Relaxed structures: CrPt5

A uniaxial stress strained CrPt5 along [010]. Positive strain is tensile. Indices refer to the conventional cell of the ordered crystal (Pm). On the hexagonal axes of the simpler crystal in which Cr and Pt aren't told apart, [010] is of the type <0001>. The atoms and the rest of the lattice relaxed, so that the only stress is the imposed one.

CrPt5 (Pm), -1.2% uniaxial strain along [010], spin-polarized, relaxed in PBEsol:
{"group": "Pm", "cell": {"a": 2.747, "b": 4.5, "c": 7.225, "beta": 100.93}, "sites": [["Cr", "1a", 0.0002, 0, 0.0038], ["Pt", "1a", 0.3391, 0, 0.6821], ["Pt", "1a", 0.6622, 0, 0.3221], ["Pt", "1b", 0.1134, 0.5, 0.2254], ["Pt", "1b", 0.4501, 0.5, 0.8972], ["Pt", "1b", 0.78, 0.5, 0.5594]]}

CrPt5 (Pm), +1.2% uniaxial strain along [010], spin-polarized, relaxed in PBEsol:
{"group": "Pm", "cell": {"a": 2.728, "b": 4.609, "c": 7.175, "beta": 100.92}, "sites": [["Cr", "1a", 0.9996, 0, 0.0031], ["Pt", "1a", 0.3388, 0, 0.6814], ["Pt", "1a", 0.6615, 0, 0.3218], ["Pt", "1b", 0.1143, 0.5, 0.2269], ["Pt", "1b", 0.4501, 0.5, 0.8965], ["Pt", "1b", 0.7808, 0.5, 0.5603]]}

CrPt5 (Pm), +2.4% uniaxial strain along [010], spin-polarized, relaxed in PBEsol:
{"group": "Pm", "cell": {"a": 2.719, "b": 4.664, "c": 7.156, "beta": 100.92}, "sites": [["Cr", "1a", 0.999, 0, 0.0027], ["Pt", "1a", 0.3386, 0, 0.6809], ["Pt", "1a", 0.6611, 0, 0.3216], ["Pt", "1b", 0.1148, 0.5, 0.2276], ["Pt", "1b", 0.4501, 0.5, 0.8964], ["Pt", "1b", 0.7813, 0.5, 0.5608]]}

CrPt5 (Pm), +2.4% uniaxial strain along [010], other dimensions held, spin-polarized, relaxed in PBEsol:
{"group": "Pm", "cell": {"a": 2.737, "b": 4.664, "c": 7.199, "beta": 100.92}, "sites": [["Cr", "1a", 0.9989, 0, 0.0024], ["Pt", "1a", 0.3384, 0, 0.6808], ["Pt", "1a", 0.6608, 0, 0.3208], ["Pt", "1b", 0.1151, 0.5, 0.2281], ["Pt", "1b", 0.4503, 0.5, 0.8968], ["Pt", "1b", 0.7815, 0.5, 0.5612]]}
